Tetragonal MoRuAg from first principles

MoRuAg was built from TaRuAu (I4mm) by replacing Ta by Mo, then replacing Au by Ag.

Method
r2SCAN: meta-GGA DFT (our DFT code), gave the structure
HSE06: hybrid DFT (our DFT code), relaxed for itself
PBEsol: plane-wave DFT (our DFT code), relaxed for itself

Computing times, on virtual CPUs of a shared AMD EPYC server
Method | k-points | One run
r2SCAN (our DFT code) | 11×11×11 | 48 s on 1 CPU
r2SCAN (VASP) | 11×11×11 | not given
PBEsol (our DFT code) | 11×11×11 | 29 s on 1 CPU
OFR2 (VASP) | 11×11×11 | not given
LAK (VASP) | 11×11×11 | not given
HSE06 (our DFT code) | 9×9×9 | 77 s on 4 CPUs
HSE12s (our DFT code) | 9×9×9 | 41 s on 4 CPUs
RPA@r2SCAN (VASP) | n/a | not given
One run is the wall time to compute the 3-atom cell from scratch, at fixed geometry with those k-points, plus any analysis of its bands, orbitals and charges, which differs between methods. The RPA's time for a cell covers about twenty starts of its program, on the primitive cell and several k-meshes, which count as one run.

The cell's proportions changed by 49% as it relaxed. r2SCAN: This metal's phonons change too much with the k-mesh or smearing to give. HSE06 tends to make a metal's bands too wide and its moments too large, so a GGA is often nearer to measurement. The density of states is a broadened average over interpolated bands, and can be 20% or more from the value at the Fermi level itself.

Structure
data_MoRuAg
_symmetry_space_group_name_H-M 'I4mm'
_symmetry_Int_Tables_number 107
_cell_length_a 2.897
_cell_length_b 2.897
_cell_length_c 11.313
_cell_angle_alpha 90
_cell_angle_beta 90
_cell_angle_gamma 90
loop_
_atom_site_label
_atom_site_fract_x
_atom_site_fract_y
_atom_site_fract_z
Ru1 0 0 0.636
Mo1 0 0 0.0042
Ag1 0 0 0.3171

Properties
Property | r2SCAN | HSE06 | PBEsol
Formation energy (eV/atom) | 0.355 | 0.380 | 0.327
Volume per atom (Å³) | 15.83 | 15.73 | 15.36
Bulk modulus (GPa) | n/a | 165 | 177
Density of states at E_F (states/eV per atom) | 0.74 | 0.58 | 0.76
Shear modulus (GPa) | n/a | 81 | n/a

It has no band gap in r2SCAN, and the states at the Fermi level are mainly Mo d and Ru d. It has none in HSE06 or HSE12s either. The machine-learned potential PET-OMAD-S disagrees on the shear modulus, giving 55 GPa. LAK in the program VASP disagrees on the volume per atom, giving 17.01 Å³.

Stability
At 0 K, r2SCAN finds no imaginary vibration at the zone centre. In r2SCAN it is unstable against its elements. The RPA's numerical error is about 5 meV per atom in a crystal with a clear gap and 15 in one without, or at times three times that, so it doesn't resolve smaller differences. In RPA@r2SCAN (VASP), at the r2SCAN geometry, this crystal's formation energy from the elements is 0.365 eV/atom.